Crystal record: BiSbV2O8 (Pnc2)

This crystal was built from BiVO4 (Pbcn) by replacing 50% of the Bi by Sb in an ordered pattern.

Method
We optimised the atoms and lattice with plane-wave HSE06 in VASP, keeping the symmetry. We then ran SCAN (VASP) on the result. For comparison we relaxed it with r2SCAN (VASP) and the machine-learned potential MACE-MPA-0.

Computing times, on virtual CPUs of a shared Intel Xeon server
Method | k-points | One run
HSE06 (VASP) | 3×1×3 | 12 min on 16 CPUs
r2SCAN (VASP) | 4×2×4 | 3.7 min on 8 CPUs
SCAN (VASP) | 4×2×4 | 6.2 min on 4 CPUs
MS-PBEl (VASP) | 4×2×4 | 5.5 min on 4 CPUs
M06-SX (VASP) | 2×1×2 | 5 min on 12 CPUs
MACE-MPA-0 | n/a | under 1 s on 1 CPU
One run is the wall time to compute the 24-atom cell from scratch, at fixed geometry with those k-points, plus any analysis of its bands, orbitals and charges, which differs between methods. Semilocal runs correct the energies, forces and stresses of HSE06 (VASP) for a coarse k-mesh, and a single run's time leaves them out.

Spin-orbit coupling is left out of the properties listed below, though the crystal holds Bi and Sb. The HSE06 k-mesh is coarse, which can put its gap about 0.1 eV off.

Structure
data_BiSbV2O8
_symmetry_space_group_name_H-M 'Pnc2'
_symmetry_Int_Tables_number 30
_cell_length_a 5.323
_cell_length_b 5.004
_cell_length_c 12.063
_cell_angle_alpha 90
_cell_angle_beta 90
_cell_angle_gamma 90
loop_
_atom_site_label
_atom_site_fract_x
_atom_site_fract_y
_atom_site_fract_z
O1 0.7892 0.1396 0.3147
O2 0.3003 0.3545 0.1944
O3 0.6712 0.2454 0.035
O4 0.16 0.2698 0.4666
V1 0 0 0.3948
V2 0.5 0 0.6095
Sb1 0 0 0.0914
Bi1 0.5 0 0.8829

V has 4 O at 1.64 to 1.82 Å; Bi has 8 O at 2.37 to 2.61 Å; Sb has 4 O at 2.08 to 2.24 Å.

Properties
Property | Method and value
Band gap (eV) | HSE06 gives 3.28, r2SCAN gives 2.16, SCAN gives 2.34
Formation energy (eV/atom) | HSE06 gives −1.963, r2SCAN gives −2.102
Volume per atom (Å³) | HSE06 gives 13.39, r2SCAN gives 13.28, MACE-MPA-0 gives 13.83
Harmonic-mean hole mass (m_e) | r2SCAN gives 1.18

In HSE06 the gap is nearly direct.